Crystal record: Ti2TaNi6Pt3 (Pmm2)

Ti2TaNi6Pt3 was built from Ti2TaCo6Pt3 (Pmm2; itself made from TiCo3 by substitution) by replacing Co by Ni.

How was it computed?
We optimised the atoms and lattice with plane-wave LDA, keeping the symmetry. For comparison we relaxed it with the machine-learned potential PET-OMat-S and r2SCAN.

Computing times, on virtual CPUs of a shared Intel Xeon (Granite Rapids) server
Method | k-points | One run
LDA | 9×8×3 | 2.4 min on 2 CPUs
r2SCAN | 9×8×3 | 3 min on 2 CPUs
PET-OMat-S | n/a | under 1 s on 1 CPU
One run is the wall time to compute the 12-atom cell from scratch, at fixed geometry with those k-points, plus any analysis of its bands, orbitals and charges, which differs between methods.

The density of states is a broadened average over interpolated bands, and can be 20% or more from the value at the Fermi level itself. The orbitals' densities at the program's own Fermi level add up to more than the LDA density of states. Two such values in three are over 10% too low, and some by half. The properties listed below are for a state with no moment on Ni. A review of the runs doubts the density of states, as the average over energy may be centred away from the program's own Fermi level.

Where are the atoms?
Orthorhombic, Pmm2 (No. 25), with a = 3.715 Å, b = 3.724 Å, c = 10.796 Å
Ti 1a (0, 0, 0.9897), 1a (0, 0, 0.6609)
Ni 1d (1/2, 1/2, 0.9946), 1d (1/2, 1/2, 0.3459), 1c (1/2, 0, 0.5057), 1b (0, 1/2, 0.5055), 1d (1/2, 1/2, 0.6596), 1c (1/2, 0, 0.8255)
Ta 1a (0, 0, 0.3503)
Pt 1c (1/2, 0, 0.1676), 1b (0, 1/2, 0.1688), 1b (0, 1/2, 0.8259)

What does the calculation predict?
Formation energy (eV/atom): LDA gives −0.565, PET-OMat-S gives −0.536, r2SCAN gives −0.531
Volume per atom (Å³): LDA gives 12.45, PET-OMat-S gives 13.23, r2SCAN gives 12.95
Bulk modulus (GPa): PET-OMat-S gives 211
Density of states within 0.4 eV of E_F (states/eV per atom): LDA gives 0.57, r2SCAN gives 0.56

It has no band gap in LDA, and the states at the Fermi level are mainly Ti d and Ni d.

What is known of its stability?
At 0 K, PET-OMat-S finds no imaginary vibration in a supercell of 48 atoms.